Relaxed structures: AuAgSn4

The crystal structure of AuAgSn4 was changed from Imma to P21/c or P4/mmm. The composition was held, and the atoms and the lattice relaxed within each structure's symmetry.

AuAgSn4 (Imma), relaxed in PBEsol (VASP):
{"group": "Imma", "cell": {"a": 8.96, "b": 13.341, "c": 9.943}, "sites": [["Ag", "4b", 0, 0, 0.5], ["Ag", "4d", 0.25, 0.25, 0.75], ["Au", "4a", 0, 0, 0], ["Au", "4c", 0.25, 0.25, 0.25], ["Sn", "8h", 0, 0.1165, 0.7498], ["Sn", "8h", 0, 0.1178, 0.2505], ["Sn", "16j", 0.2489, 0.1329, 0.9991]]}

AuAgSn4 (C2/m), relaxed in PBEsol (VASP):
{"group": "C2/m", "cell": {"a": 7.255, "b": 5.423, "c": 7.242, "beta": 90.0}, "sites": [["Ag", "2a", 0, 0, 0], ["Au", "2d", 0, 0.5, 0.5], ["Sn", "4i", 0.1473, 0.5, 0.1377], ["Sn", "4i", 0.1486, 0, 0.3637]]}
